Computed properties of NbRu2Co3 (P3m1)

This crystal was built from MoRu2Co3 (P3m1; itself made from Ru by substitution) by replacing Mo by Nb.

Method
PBEsol: plane-wave DFT (VASP), gave the structure
MACE-MPA-0: machine-learned potential, relaxed for itself

Computing times, on virtual CPUs of a shared server
Method | k-points | One run
PBEsol (VASP) | 15×15×3 | 2.8 min on 4 CPUs
MACE-MPA-0 | n/a | under 1 s on 1 CPU
One run is the wall time to compute the 6-atom cell from scratch, at fixed geometry with those k-points, plus any analysis of its bands, orbitals and charges, which differs between methods.

The density of states is a broadened average over interpolated bands, and can be 20% or more from the value at the Fermi level itself. The spins were started parallel, and another order may lie lower. The k-mesh alone can make changes of about 3% in the density of states, so its trend here is hardly resolved.

Properties
Formation energy (eV/atom): PBEsol gives 0.188, MACE-MPA-0 gives 0.175
Spin moment per atom (μB): PBEsol gives 0.52
Volume per atom (Å³): PBEsol gives 12.56, MACE-MPA-0 gives 13.28
Bulk modulus (GPa): MACE-MPA-0 gives 204
Density of states at E_F (states/eV per atom): PBEsol gives 1.16

It has no band gap in PBEsol, and the states at the Fermi level are mainly Co d and Ru d.

Stability
At 0 K, MACE-MPA-0 finds no imaginary vibration at the zone centre. In PBEsol it is unstable against its elements.

Structure
The crystal is trigonal (P3m1). Its primitive cell in POSCAR format:
NbRu2Co3
1.0
2.6496 0 0
-1.3248 2.2946 0
0 0 12.3957
Co Nb Ru
3 1 2
Direct
0.6667 0.3333 0.1024
0 0 0.253
0 0 0.5732
0 0 0.9253
0.6667 0.3333 0.4129
0.6667 0.3333 0.7333